Relaxed structures: Y3PdAl3Si2

Films of Y3PdAl3Si2 with (10-10) faces were cut to different thicknesses. Each has the bulk's composition, and bare surfaces. Indices refer to the conventional cell of the ordered crystal (P-62m). The in-plane lattice was held at the bulk's, and all atoms relaxed.

Y3PdAl3Si2 (P-62m), relaxed in PBEsol:
{"group": "P-62m", "cell": {"a": 6.834, "c": 4.21}, "sites": [["Al", "3g", 0, 0.7617, 0.5], ["Pd", "1a", 0, 0, 0], ["Si", "2d", "1/3", "2/3", 0.5], ["Y", "3f", 0, 0.4179, 0]]}

The (10-10) surface of Y3PdAl3Si2 (P-62m), 5.9 Å film, relaxed in r2SCAN:
9
Lattice="6.8803 0 0 0 4.2554 0 0 0 17.9466" pbc="T T F"
Y 4.919 0 6.521
Si 6.814 2.128 6.962
Al 2.582 2.128 7.594
Y 0.578 0 8.973
Pd 3.505 0 8.973
Al 5.128 2.128 8.973
Al 2.582 2.128 10.353
Si 6.814 2.128 10.985
Y 4.919 0 11.426

The (10-10) surface of Y3PdAl3Si2 (P-62m), 5.9 Å film, relaxed in PBEsol:
9
Lattice="6.8342 0 0 0 4.2104 0 0 0 17.9466" pbc="T T F"
Y 4.881 0 6.535
Si 6.769 2.105 6.972
Al 2.563 2.105 7.585
Y 0.576 0 8.973
Pd 3.483 0 8.973
Al 5.102 2.105 8.973
Al 2.563 2.105 10.362
Si 6.769 2.105 10.975
Y 4.881 0 11.412

The (10-10) surface of Y3PdAl3Si2 (P-62m), 11.8 Å film, relaxed in r2SCAN:
18
Lattice="6.8803 0 0 0 4.2554 0 0 0 23.8654" pbc="T T F"
Y 4.856 0 6.51
Si 6.783 2.128 6.957
Al 2.61 2.128 7.516
Y 0.584 0 8.873
Al 5.092 2.128 8.932
Pd 3.469 0 9.029
Al 2.64 2.128 10.341
Si 0.014 2.128 10.932
Y 4.914 0 11.472
Y 1.474 0 12.394
Si 3.454 2.128 12.934
Al 6.08 2.128 13.524
Pd 0.029 0 14.836
Al 1.652 2.128 14.933
Y 4.024 0 14.992
Al 6.05 2.128 16.349
Si 3.343 2.128 16.908
Y 1.416 0 17.355

The (10-10) surface of Y3PdAl3Si2 (P-62m), 11.8 Å film, relaxed in PBEsol:
18
Lattice="6.8342 0 0 0 4.2104 0 0 0 23.8654" pbc="T T F"
Y 4.833 0 6.549
Si 6.743 2.105 6.988
Al 2.585 2.105 7.536
Y 0.577 0 8.906
Pd 3.448 0 9.036
Al 5.066 2.105 8.957
Al 2.615 2.105 10.362
Si 0.012 2.105 10.94
Y 4.876 0 11.47
Y 1.459 0 12.396
Si 3.429 2.105 12.925
Al 6.032 2.105 13.503
Pd 0.031 0 14.829
Al 1.648 2.105 14.909
Y 3.994 0 14.959
Al 6.002 2.105 16.33
Si 3.326 2.105 16.877
Y 1.416 0 17.317

The (10-10) surface of Y3PdAl3Si2 (P-62m), 17.8 Å film, relaxed in r2SCAN:
27
Lattice="6.8803 0 0 0 4.2554 0 0 0 29.7842" pbc="T T F"
Y 4.842 0 6.504
Si 6.763 2.128 6.951
Al 2.584 2.128 7.507
Y 0.567 0 8.868
Al 5.075 2.128 8.927
Pd 3.451 0 9.005
Al 2.626 2.128 10.327
Si 0.005 2.128 10.929
Y 4.895 0 11.435
Y 1.47 0 12.387
Si 3.457 2.128 12.909
Al 6.106 2.128 13.476
Pd 0.041 0 14.892
Y 4.043 0 14.892
Al 1.673 2.128 14.892
Al 6.106 2.128 16.308
Si 3.457 2.128 16.875
Y 1.47 0 17.397
Y 4.895 0 18.349
Si 0.005 2.128 18.855
Al 2.626 2.128 19.457
Pd 3.451 0 20.779
Y 0.567 0 20.916
Al 5.075 2.128 20.857
Al 2.584 2.128 22.277
Si 6.763 2.128 22.833
Y 4.842 0 23.28

The (10-10) surface of Y3PdAl3Si2 (P-62m), 17.8 Å film, relaxed in PBEsol:
27
Lattice="6.8342 0 0 0 4.2104 0 0 0 29.7842" pbc="T T F"
Y 4.82 0 6.559
Si 6.726 2.105 6.998
Al 2.565 2.105 7.543
Y 0.564 0 8.916
Pd 3.433 0 9.033
Al 5.052 2.105 8.966
Al 2.604 2.105 10.364
Si 0.006 2.105 10.95
Y 4.861 0 11.456
Y 1.457 0 12.404
Si 3.432 2.105 12.919
Al 6.052 2.105 13.478
Pd 0.034 0 14.892
Y 4.007 0 14.892
Al 1.662 2.105 14.892
Al 6.052 2.105 16.306
Si 3.432 2.105 16.865
Y 1.457 0 17.38
Y 4.861 0 18.328
Si 0.006 2.105 18.834
Al 2.604 2.105 19.42
Pd 3.433 0 20.751
Al 5.052 2.105 20.818
Y 0.564 0 20.868
Al 2.565 2.105 22.241
Si 6.726 2.105 22.787
Y 4.82 0 23.225
